Relaxed structures: KTlCdSnTe4

Films of KTlCdSnTe4 with (010) faces were cut to different thicknesses. Each has the bulk's composition, and bare surfaces. Indices refer to the conventional cell of the ordered crystal (I222). On the tetragonal axes of the simpler crystal in which K and Tl aren't told apart, (010) is of the type {100}. The in-plane lattice was held at the bulk's, and all atoms relaxed.

KTlCdSnTe4 (I222), relaxed in r2SCAN+SOC:
{"group": "I222", "cell": {"a": 7.344, "b": 8.605, "c": 8.69}, "sites": [["Cd", "2d", 0, 0.5, 0], ["K", "2a", 0, 0, 0], ["Sn", "2c", 0, 0, 0.5], ["Te", "8k", 0.2396, 0.177, 0.6764], ["Tl", "2b", 0, 0.5, 0.5]]}

The (010) surface of KTlCdSnTe4 (I222), 4.2 Å film, relaxed in HSE06:
8
Lattice="8.7049 0 0 0 7.3498 0 0 0 16.0645" pbc="T T F"
Te 1.609 1.915 6.606
Te 7.096 5.435 6.606
Cd 0 0 8.032
Tl 4.352 0 8.032
Sn 0 3.675 8.032
K 4.352 3.675 8.032
Te 7.096 1.915 9.458
Te 1.609 5.435 9.458

The (010) surface of KTlCdSnTe4 (I222), 4.2 Å film, relaxed in PBEsol:
8
Lattice="8.4777 0 0 0 7.1807 0 0 0 16.0645" pbc="T T F"
Te 1.604 1.842 6.574
Te 6.873 5.338 6.574
Cd 0 0 8.032
Tl 4.239 0 8.032
Sn 0 3.59 8.032
K 4.239 3.59 8.032
Te 6.873 1.842 9.49
Te 1.604 5.338 9.49

The (010) surface of KTlCdSnTe4 (I222), 4.2 Å film, relaxed in r2SCAN:
8
Lattice="8.6935 0 0 0 7.3418 0 0 0 16.0645" pbc="T T F"
Te 1.618 1.905 6.6
Te 7.075 5.437 6.6
Cd 0 0 8.032
Tl 4.347 0 8.032
Sn 0 3.671 8.032
K 4.347 3.671 8.032
Te 7.075 1.905 9.465
Te 1.618 5.437 9.465

The (010) surface of KTlCdSnTe4 (I222), 4.2 Å film, relaxed in r2SCAN+SOC:
8
Lattice="8.6903 0 0 0 7.344 0 0 0 16.0645" pbc="T T F"
Te 1.624 1.9 6.603
Te 7.066 5.444 6.603
Cd 0 0 8.032
Tl 4.345 0 8.032
Sn 0 3.672 8.032
K 4.345 3.672 8.032
Te 7.066 1.9 9.462
Te 1.624 5.444 9.462

The (010) surface of KTlCdSnTe4 (I222), 8.4 Å film, relaxed in HSE06:
16
Lattice="8.7049 0 0 0 7.3498 0 0 0 20.2603" pbc="T T F"
Te 1.596 1.918 6.402
Te 7.108 5.432 6.402
Cd 0 0 7.778
Sn 0 3.675 7.773
K 4.352 3.675 8.034
Tl 4.352 0 8.425
Te 7.209 1.938 9.375
Te 1.496 5.412 9.375
Te 2.857 1.737 10.885
Te 5.848 5.613 10.885
Tl 0 3.675 11.836
K 0 0 12.226
Sn 4.352 0 12.488
Cd 4.352 3.675 12.482
Te 5.949 1.757 13.858
Te 2.756 5.593 13.858

The (010) surface of KTlCdSnTe4 (I222), 8.4 Å film, relaxed in PBEsol:
16
Lattice="8.4777 0 0 0 7.1807 0 0 0 20.2603" pbc="T T F"
Te 1.581 1.829 6.48
Te 6.896 5.352 6.48
Cd 0 0 7.937
Sn 0 3.59 7.884
K 4.239 3.59 8.017
Tl 4.239 0 8.365
Te 6.949 1.874 9.503
Te 1.529 5.307 9.503
Te 2.71 1.716 10.758
Te 5.768 5.464 10.758
Tl 0 3.59 11.895
K 0 0 12.243
Cd 4.239 3.59 12.324
Sn 4.239 0 12.376
Te 5.82 1.761 13.78
Te 2.658 5.419 13.78

The (010) surface of KTlCdSnTe4 (I222), 8.4 Å film, relaxed in r2SCAN:
16
Lattice="8.6935 0 0 0 7.3418 0 0 0 20.2603" pbc="T T F"
Te 1.6 1.907 6.407
Te 7.094 5.434 6.407
Cd 0 0 7.802
Sn 0 3.671 7.786
K 4.347 3.671 8.045
Tl 4.347 0 8.406
Te 7.186 1.929 9.398
Te 1.507 5.412 9.398
Te 2.84 1.741 10.862
Te 5.854 5.6 10.862
Tl 0 3.671 11.854
K 0 0 12.215
Sn 4.347 0 12.474
Cd 4.347 3.671 12.458
Te 5.947 1.763 13.853
Te 2.747 5.578 13.853

The (010) surface of KTlCdSnTe4 (I222), 8.4 Å film, relaxed in r2SCAN+SOC:
16
Lattice="8.6903 0 0 0 7.344 0 0 0 20.2603" pbc="T T F"
Te 1.603 1.902 6.407
Te 7.088 5.442 6.407
Cd 0 0 7.803
Sn 0 3.672 7.781
K 4.345 3.672 8.033
Tl 4.345 0 8.442
Te 7.183 1.929 9.401
Te 1.508 5.415 9.401
Te 2.838 1.743 10.86
Te 5.853 5.601 10.86
Tl 0 3.672 11.819
K 0 0 12.227
Sn 4.345 0 12.479
Cd 4.345 3.672 12.457
Te 5.948 1.77 13.853
Te 2.743 5.574 13.853

The (010) surface of KTlCdSnTe4 (I222), 12.6 Å film, relaxed in HSE06:
24
Lattice="8.7049 0 0 0 7.3498 0 0 0 24.4561" pbc="T T F"
Te 1.564 1.926 6.398
Te 7.141 5.423 6.398
Cd 0 0 7.804
Sn 0 3.675 7.828
K 4.352 3.675 7.9
Tl 4.352 0 8.232
Te 7.188 1.93 9.39
Te 1.517 5.419 9.39
Te 2.827 1.75 10.715
Te 5.878 5.599 10.715
K 0 0 12.228
Sn 4.352 0 12.228
Tl 0 3.675 12.228
Cd 4.352 3.675 12.228
Te 5.878 1.75 13.741
Te 2.827 5.599 13.741
Te 1.517 1.93 15.066
Te 7.188 5.419 15.066
Tl 4.352 0 16.224
Sn 0 3.675 16.628
K 4.352 3.675 16.557
Cd 0 0 16.652
Te 7.141 1.926 18.058
Te 1.564 5.423 18.058

The (010) surface of KTlCdSnTe4 (I222), 12.6 Å film, relaxed in PBEsol:
24
Lattice="8.4777 0 0 0 7.1807 0 0 0 24.4561" pbc="T T F"
Te 1.554 1.839 6.507
Te 6.923 5.342 6.507
Cd 0 0 7.978
Sn 0 3.59 7.958
K 4.239 3.59 7.961
Tl 4.239 0 8.302
Te 6.932 1.868 9.54
Te 1.546 5.313 9.54
Te 2.693 1.745 10.689
Te 5.785 5.436 10.689
K 0 0 12.228
Sn 4.239 0 12.228
Tl 0 3.59 12.228
Cd 4.239 3.59 12.228
Te 5.785 1.745 13.767
Te 2.693 5.436 13.767
Te 1.546 1.868 14.916
Te 6.932 5.313 14.916
Tl 4.239 0 16.154
Cd 0 0 16.478
Sn 0 3.59 16.498
K 4.239 3.59 16.496
Te 6.923 1.839 17.949
Te 1.554 5.342 17.949

The (010) surface of KTlCdSnTe4 (I222), 12.6 Å film, relaxed in r2SCAN:
24
Lattice="8.6935 0 0 0 7.3418 0 0 0 24.4561" pbc="T T F"
Te 1.569 1.917 6.395
Te 7.125 5.425 6.395
Cd 0 0 7.817
Sn 0 3.671 7.833
K 4.347 3.671 7.916
Tl 4.347 0 8.228
Te 7.167 1.921 9.404
Te 1.526 5.421 9.404
Te 2.812 1.756 10.706
Te 5.881 5.585 10.706
K 0 0 12.228
Sn 4.347 0 12.228
Tl 0 3.671 12.228
Cd 4.347 3.671 12.228
Te 5.881 1.756 13.75
Te 2.812 5.585 13.75
Te 1.526 1.921 15.052
Te 7.167 5.421 15.052
Tl 4.347 0 16.228
K 4.347 3.671 16.54
Cd 0 0 16.64
Sn 0 3.671 16.623
Te 7.125 1.917 18.061
Te 1.569 5.425 18.061

The (010) surface of KTlCdSnTe4 (I222), 12.6 Å film, relaxed in r2SCAN+SOC:
24
Lattice="8.6903 0 0 0 7.344 0 0 0 24.4561" pbc="T T F"
Te 1.57 1.912 6.402
Te 7.121 5.432 6.402
Cd 0 0 7.827
Sn 0 3.672 7.838
K 4.345 3.672 7.907
Tl 4.345 0 8.26
Te 7.162 1.921 9.415
Te 1.528 5.423 9.415
Te 2.809 1.761 10.704
Te 5.881 5.583 10.704
K 0 0 12.228
Sn 4.345 0 12.228
Tl 0 3.672 12.228
Cd 4.345 3.672 12.228
Te 5.881 1.761 13.752
Te 2.809 5.583 13.752
Te 1.528 1.921 15.041
Te 7.162 5.423 15.041
Tl 4.345 0 16.197
K 4.345 3.672 16.549
Cd 0 0 16.629
Sn 0 3.672 16.618
Te 7.121 1.912 18.054
Te 1.57 5.432 18.054

The (010) surface of KTlCdSnTe4 (I222), 16.8 Å film, relaxed in HSE06:
32
Lattice="8.7049 0 0 0 7.3498 0 0 0 28.6519" pbc="T T F"
Te 1.573 1.925 6.33
Te 7.132 5.425 6.33
Cd 0 0 7.725
Sn 0 3.675 7.745
K 4.352 3.675 7.853
Tl 4.352 0 8.198
Te 7.189 1.932 9.312
Te 1.516 5.418 9.312
Te 2.847 1.732 10.686
Te 5.858 5.617 10.686
Tl 0 3.675 12.05
K 0 0 12.124
Cd 4.352 3.675 12.198
Sn 4.352 0 12.251
Te 5.89 1.768 13.715
Te 2.815 5.582 13.715
Te 1.538 1.907 14.937
Te 7.167 5.443 14.937
Sn 0 3.675 16.401
Cd 0 0 16.454
K 4.352 3.675 16.528
Tl 4.352 0 16.602
Te 7.199 1.943 17.966
Te 1.506 5.407 17.966
Te 2.837 1.743 19.34
Te 5.868 5.607 19.34
Tl 0 3.675 20.454
K 0 0 20.799
Sn 4.352 0 20.907
Cd 4.352 3.675 20.927
Te 5.926 1.75 22.322
Te 2.779 5.6 22.322

The (010) surface of KTlCdSnTe4 (I222), 16.8 Å film, relaxed in PBEsol:
32
Lattice="8.4777 0 0 0 7.1807 0 0 0 28.6519" pbc="T T F"
Te 1.562 1.838 6.508
Te 6.916 5.342 6.508
Sn 0 3.59 7.95
Cd 0 0 7.971
K 4.239 3.59 7.971
Tl 4.239 0 8.312
Te 6.931 1.869 9.531
Te 1.546 5.311 9.531
Te 2.707 1.729 10.71
Te 5.77 5.451 10.71
K 0 0 12.194
Tl 0 3.59 12.19
Cd 4.239 3.59 12.239
Sn 4.239 0 12.286
Te 5.796 1.758 13.785
Te 2.682 5.423 13.785
Te 1.557 1.832 14.867
Te 6.921 5.348 14.867
Cd 0 0 16.413
Sn 0 3.59 16.366
Tl 4.239 0 16.462
K 4.239 3.59 16.458
Te 6.946 1.861 17.942
Te 1.531 5.32 17.942
Te 2.693 1.721 19.121
Te 5.785 5.46 19.121
Tl 0 3.59 20.34
K 0 0 20.681
Sn 4.239 0 20.702
Cd 4.239 3.59 20.681
Te 5.8 1.752 22.144
Te 2.677 5.429 22.144

The (010) surface of KTlCdSnTe4 (I222), 16.8 Å film, relaxed in r2SCAN:
32
Lattice="8.6935 0 0 0 7.3418 0 0 0 28.6519" pbc="T T F"
Te 1.577 1.916 6.333
Te 7.116 5.426 6.333
Cd 0 0 7.744
Sn 0 3.671 7.758
K 4.347 3.671 7.873
Tl 4.347 0 8.192
Te 7.169 1.922 9.332
Te 1.524 5.42 9.332
Te 2.831 1.738 10.675
Te 5.863 5.604 10.675
K 0 0 12.131
Tl 0 3.671 12.07
Sn 4.347 0 12.247
Cd 4.347 3.671 12.194
Te 5.891 1.775 13.722
Te 2.803 5.567 13.722
Te 1.544 1.896 14.93
Te 7.149 5.446 14.93
Sn 0 3.671 16.405
Cd 0 0 16.458
K 4.347 3.671 16.521
Tl 4.347 0 16.582
Te 7.177 1.933 17.977
Te 1.516 5.409 17.977
Te 2.822 1.749 19.32
Te 5.871 5.593 19.32
Tl 0 3.671 20.46
K 0 0 20.779
Sn 4.347 0 20.894
Cd 4.347 3.671 20.908
Te 5.924 1.755 22.319
Te 2.77 5.587 22.319

The (010) surface of KTlCdSnTe4 (I222), 16.8 Å film, relaxed in r2SCAN+SOC:
32
Lattice="8.6903 0 0 0 7.344 0 0 0 28.6519" pbc="T T F"
Te 1.579 1.91 6.342
Te 7.111 5.434 6.342
Cd 0 0 7.757
Sn 0 3.672 7.763
K 4.345 3.672 7.868
Tl 4.345 0 8.229
Te 7.164 1.923 9.345
Te 1.526 5.421 9.345
Te 2.829 1.741 10.678
Te 5.861 5.604 10.678
Tl 0 3.672 12.05
K 0 0 12.137
Cd 4.345 3.672 12.199
Sn 4.345 0 12.258
Te 5.894 1.78 13.727
Te 2.796 5.564 13.727
Te 1.549 1.892 14.925
Te 7.142 5.452 14.925
Sn 0 3.672 16.394
Cd 0 0 16.453
K 4.345 3.672 16.515
Tl 4.345 0 16.602
Te 7.174 1.931 17.974
Te 1.516 5.413 17.974
Te 2.819 1.749 19.307
Te 5.871 5.595 19.307
Tl 0 3.672 20.423
K 0 0 20.784
Sn 4.345 0 20.889
Cd 4.345 3.672 20.895
Te 5.924 1.762 22.31
Te 2.766 5.582 22.31
